Crystal record: MgCu2ZnO4 (Pmm2)

This crystal was built from MgCd2ZnO4 (Pmm2; itself made from ZnO by substitution) by replacing Cd by Cu.

How was it computed?
We optimised the atoms and lattice with plane-wave r2SCAN+D3(BJ) in VASP, keeping the symmetry. For comparison we relaxed it with rev-vdW-DF2 (VASP).

Computing times, on virtual CPUs of a shared AMD EPYC server
Method | k-points | One run
r2SCAN+D3(BJ) (VASP) | 11×9×6 | 4.3 min on 4 CPUs
rev-vdW-DF2 (VASP) | 11×9×6 | 2.8 min on 2 CPUs
MGGAC (VASP) | 11×9×6 | 6.9 min on 2 CPUs
One run is the wall time to compute the 8-atom cell from scratch, at fixed geometry with those k-points, plus any analysis of its bands, orbitals and charges, which differs between methods.

The density of states is a broadened average over interpolated bands, and can be 20% or more from the value at the Fermi level itself.

Where are the atoms?
The crystal is orthorhombic (Pmm2). Its primitive cell in fractional coordinates:
a, b, c = 3.78, 4.019, 5.565 Å; α, β, γ = 90°, 90°, 90°
O 0 0 0.7761
O 0.5 0.5 0.6979
O 0.5 0 0.2701
O 0 0.5 0.1874
Mg 0 0.5 0.8243
Zn 0.5 0.5 0.3333
Cu 0 0 0.201
Cu 0.5 0 0.71

What does the calculation predict?
Property | Method and value
Formation energy (eV/atom) | r2SCAN+D3(BJ) gives −1.461, rev-vdW-DF2 gives −1.405
Volume per atom (Å³) | r2SCAN+D3(BJ) gives 10.57, rev-vdW-DF2 gives 11.05
Density of states at E_F (states/eV per atom) | r2SCAN+D3(BJ) gives 0.28, rev-vdW-DF2 gives 0.35

It has no band gap in r2SCAN+D3(BJ), and the states at the Fermi level are mainly Cu d and O p. The hybrid HSE06+D3(BJ) in the program VASP has no result, as it failed a test of convergence.